Computed properties of SrCu3Si2 (P6/mmm)

This crystal was modelled from SrPt3Si2 (P6/mmm) by replacing Pt by Cu.

The geometry is from r2SCAN (our DFT code, 500 eV cutoff) under symmetry constraints. Values from PBEsol (our DFT code) follow a separate relaxation.

Computing times, on virtual CPUs of a shared Intel Xeon server
Method | k-points | One run
r2SCAN (our DFT code) | 8×8×10 | 73 s on 1 CPU
PBEsol (our DFT code) | 8×8×10 | 35 s on 1 CPU
revTPSS (VASP) | 8×8×10 | not given
HSE06 (our DFT code) | 7×7×8 | 87 s on 4 CPUs
HISS (our DFT code) | 7×7×8 | 90 s on 4 CPUs
One run is the wall time to compute the 6-atom cell from scratch, at fixed geometry with those k-points, plus any analysis of its bands, orbitals and charges, which differs between methods.

The plasma energy is the unscreened one, from the bands' slopes on the Fermi surface, which was sampled on a fine grid of its own, and not on the k-mesh. It is not the plasmon's energy, which is shifted by transitions between bands. Among metals that have been measured, Drude fits to optical data mostly come within 10% of such values for simple and noble metals. They are up to about 40% lower for transition metals and their compounds, and lower still for strongly correlated ones. The mean over directions is a root mean square. The resistivity is only the part that phonons cause in a perfect, ordered crystal, by the Boltzmann equation with harmonic phonons and no thermal expansion. In tests, half of 74 compounds measured 1.1 to 2 times r2SCAN's value, or 1.2 to 2.1 times PBEsol's, in part from their defects. A quarter measured more, carbides often several times as much, and a few about a third less than was computed. The mean over directions is the inverse of the mean conductivity, and is near a polycrystal's value.

data_SrCu3Si2
_symmetry_space_group_name_H-M 'P6/mmm'
_symmetry_Int_Tables_number 191
_cell_length_a 5.479
_cell_length_b 5.479
_cell_length_c 3.7
_cell_angle_alpha 90
_cell_angle_beta 90
_cell_angle_gamma 120
loop_
_atom_site_label
_atom_site_fract_x
_atom_site_fract_y
_atom_site_fract_z
Si1 0.3333 0.6667 0
Sr1 0 0 0
Cu1 0 0.5 0.5

At 0 K, r2SCAN finds no imaginary vibration in a supercell of 96 atoms.

Formation energy (eV/atom): r2SCAN gives −0.154, PBEsol gives −0.212
Volume per atom (Å³): r2SCAN gives 16.04, PBEsol gives 15.70
Resistivity from phonons at 300 K (mean over directions), in μΩ cm: r2SCAN gives 18.6, PBEsol gives 16.4
Drude plasma energy (mean over directions), in eV: r2SCAN gives 5.74, PBEsol gives 5.64

It has no band gap in r2SCAN. It has none in HSE06 or HISS either. VdW-DF2 in the program VASP disagrees on the volume per atom, giving 18.18 Å³.